Relaxed structures: YCoGe

In YCoGe, one Y atom in 8 was replaced by Zr or Ce. All runs used one cell of 24 atoms, in which the atoms and the lattice relaxed.

YCoGe (P4/nmm), relaxed in PBEsol:
{"group": "P4/nmm", "origin": 2, "cell": {"a": 3.987, "c": 6.599}, "sites": [["Co", "2a", 0.25, 0.75, 0], ["Ge", "2c", 0.25, 0.25, 0.7975], ["Y", "2c", 0.25, 0.25, 0.3147]]}

YCoGe (P4/nmm), relaxed in HSE06:
{"group": "P4/nmm", "origin": 2, "cell": {"a": 3.997, "c": 6.771}, "sites": [["Co", "2a", 0.25, 0.75, 0], ["Ge", "2c", 0.25, 0.25, 0.7999], ["Y", "2c", 0.25, 0.25, 0.3058]]}

Zr substituting for Y in YCoGe (P4/nmm), 1 in 8, relaxed in PBEsol:
{"group": "I4mm", "cell": {"a": 7.922, "c": 13.153}, "sites": [["Co", "8d", 0, 0.246, 0.001], ["Co", "8d", 0, 0.2498, 0.5008], ["Ge", "2a", 0, 0, 0.3959], ["Ge", "2a", 0, 0, 0.8956], ["Ge", "4b", 0, 0.5, 0.3996], ["Ge", "8c", 0.2476, 0.2476, 0.1039], ["Y", "2a", 0, 0, 0.6572], ["Y", "4b", 0, 0.5, 0.1585], ["Y", "8c", 0.2488, 0.2488, 0.341], ["Zr", "2a", 0, 0, 0.1485]]}

Zr substituting for Y in YCoGe (P4/nmm), 1 in 8, relaxed in r2SCAN:
{"group": "I4mm", "cell": {"a": 7.95, "c": 13.457}, "sites": [["Co", "8d", 0, 0.2465, 0.0011], ["Co", "8d", 0, 0.251, 0.501], ["Ge", "2a", 0, 0, 0.3995], ["Ge", "2a", 0, 0, 0.8959], ["Ge", "4b", 0, 0.5, 0.399], ["Ge", "8c", 0.2482, 0.2482, 0.1037], ["Y", "2a", 0, 0, 0.6557], ["Y", "4b", 0, 0.5, 0.1573], ["Y", "8c", 0.2484, 0.2484, 0.3426], ["Zr", "2a", 0, 0, 0.1427]]}

Zr substituting for Y in YCoGe (P4/nmm), 1 in 8, relaxed in HSE06:
{"group": "I4mm", "cell": {"a": 7.951, "c": 13.416}, "sites": [["Co", "8d", 0, 0.2466, 0.001], ["Co", "8d", 0, 0.2507, 0.501], ["Ge", "2a", 0, 0, 0.3995], ["Ge", "2a", 0, 0, 0.8958], ["Ge", "4b", 0, 0.5, 0.3996], ["Ge", "8c", 0.2484, 0.2484, 0.1033], ["Y", "2a", 0, 0, 0.6541], ["Y", "4b", 0, 0.5, 0.1556], ["Y", "8c", 0.2483, 0.2483, 0.3446], ["Zr", "2a", 0, 0, 0.1405]]}

Ce substituting for Y in YCoGe (P4/nmm), 1 in 8, spin-polarized, relaxed in PBEsol:
{"group": "I4mm", "cell": {"a": 8.07, "c": 13.027}, "sites": [["Ce", "2a", 0, 0, 0.1551], ["Co", "8d", 0, 0.2471, 0.0014], ["Co", "8d", 0, 0.252, 0.4999], ["Ge", "2a", 0, 0, 0.4017], ["Ge", "2a", 0, 0, 0.8975], ["Ge", "4b", 0, 0.5, 0.399], ["Ge", "8c", 0.2478, 0.2478, 0.5996], ["Y", "2a", 0, 0, 0.6565], ["Y", "4b", 0, 0.5, 0.1559], ["Y", "8c", 0.2497, 0.2497, 0.3439]]}
